Relaxed structures: Ba2SrTi3O9

One point defect at a time was put into Ba2SrTi3O9: O vacancy (site 2 of 6); Ti vacancy (site 1 of 3); Ti vacancy (site 3 of 3). The perfect cell has 30 atoms. Its lattice was held, and the atoms relaxed.

A neutral O vacancy (site 2 of 6) in Ba2SrTi3O9 (P4mm), 30-atom cell, spin-polarized, relaxed in PBE:
{"group": "I4/mmm", "cell": {"a": 5.609, "c": 24.78}, "sites": [["Ba", "8g", 0, 0.5, 0.1667], ["O", "2b", 0, 0, 0.5], ["O", "4e", 0, 0, 0.1634], ["O", "4e", 0, 0, 0.3362], ["O", "8f", 0.25, 0.25, 0.25], ["O", "16m", 0.2449, 0.2449, 0.0761], ["Sr", "4c", 0, 0.5, 0], ["Ti", "4e", 0, 0, 0.0895], ["Ti", "4e", 0, 0, 0.2554], ["Ti", "4e", 0, 0, 0.4219]]}

A neutral Ti vacancy (site 1 of 3) in Ba2SrTi3O9 (P4mm), 30-atom cell, spin-polarized, relaxed in PBE:
29
Lattice="-3.9661 3.9661 0 -3.9661 -3.9661 0 3.9661 0 12.39" pbc="T T T"
O -3.966 -1.883 0.416
O -5.849 0 0.416
O -2.083 0 0.416
O -3.966 1.883 0.416
Ti -3.966 0 0.467
Sr -1.983 -1.983 2.293
Sr -1.983 1.983 2.293
O -3.966 0 2.405
O 0 0 2.516
O -3.966 -1.978 4.328
O -5.944 0 4.328
O -1.988 0 4.328
O -3.966 1.978 4.328
Ti -3.966 0 4.404
Ti 0 0 4.398
O -3.966 0 6.296
O 0 0 6.361
Ba -1.983 -1.983 6.484
Ba -1.983 1.983 6.484
O 0 -1.967 8.477
O -1.967 0 8.477
O 1.967 0 8.477
O 0 1.967 8.477
Ti -3.966 0 8.648
Ti 0 0 8.653
O -3.966 0 10.395
O 0 0 10.533
Ba -1.983 -1.983 10.792
Ba -1.983 1.983 10.792
